Computed properties of BaSr3V2O8 (Amm2)

BaSr3V2O8 was modelled from Sr2VO4 (I4/mmm) by replacing 25% of the Sr by Ba in an ordered pattern.

The geometry is from r2SCAN (VASP, 520 eV cutoff) under symmetry constraints. Values from PBEsol (VASP) follow a separate relaxation.

Computing times, on virtual CPUs of a shared Intel Xeon server
Method | k-points | One run
r2SCAN (VASP) | 6×6×6 | 5.3 min on 16 CPUs
PBEsol (VASP) | 6×6×6 | 3.3 min on 12 CPUs
HSE06 (VASP) | 4×3×4 | 1.8 h on 16 CPUs
One run is the wall time to compute the 14-atom cell from scratch, at fixed geometry with those k-points, plus any analysis of its bands, orbitals and charges, which differs between methods.

r2SCAN tends to overstate a metal's moments. r2SCAN often misses the gap of magnetic compounds like this one. Bulk BaSr3V2O8 was computed with parallel spins. At its relaxed geometry under PBEsol, one antiparallel start ends about 65 meV per magnetic atom higher, and no other order was tried. That test may not hold for r2SCAN, which finds much larger moments.

The crystal is orthorhombic (Amm2). Its primitive cell in extended XYZ format, in Å:
14
Lattice="3.8366 3.8366 0 3.8448 -3.8448 0 -1.9183 -1.9183 -6.4429" pbc="T T T"
O 1.931 -0.003 -6.421
O 1.913 -3.842 -6.421
O 3.842 -1.913 -6.421
O 0.003 -1.931 -6.421
O 1.918 1.918 -4.506
O 1.922 -1.922 -4.399
O 3.841 -0.004 -1.998
O 0 0 -2.002
V 1.918 1.918 -6.442
V 1.922 -1.922 -6.427
Ba 1.918 1.918 -1.939
Sr 1.922 -1.922 -1.858
Sr 3.841 -0.004 -4.583
Sr 0 0 -4.591

Property | r2SCAN | PBEsol
Formation energy (eV/atom) | −3.046 | −2.862
Spin moment per atom (μB) | 0.14 | 0.11
Volume per atom (Å³) | 13.58 | 13.28

It has no band gap in r2SCAN, and the states at the Fermi level are mainly V d. PBEsol+DMFT in the program w2dynamics has no result, as its self-consistent loop didn't settle.

At 0 K, the machine-learned potential PET-OMat-S finds no imaginary vibration at the zone centre. Its r2SCAN energy of mixing from Sr2VO4 and Ba2VO4 in the I4/mmm structure is +16 meV/atom.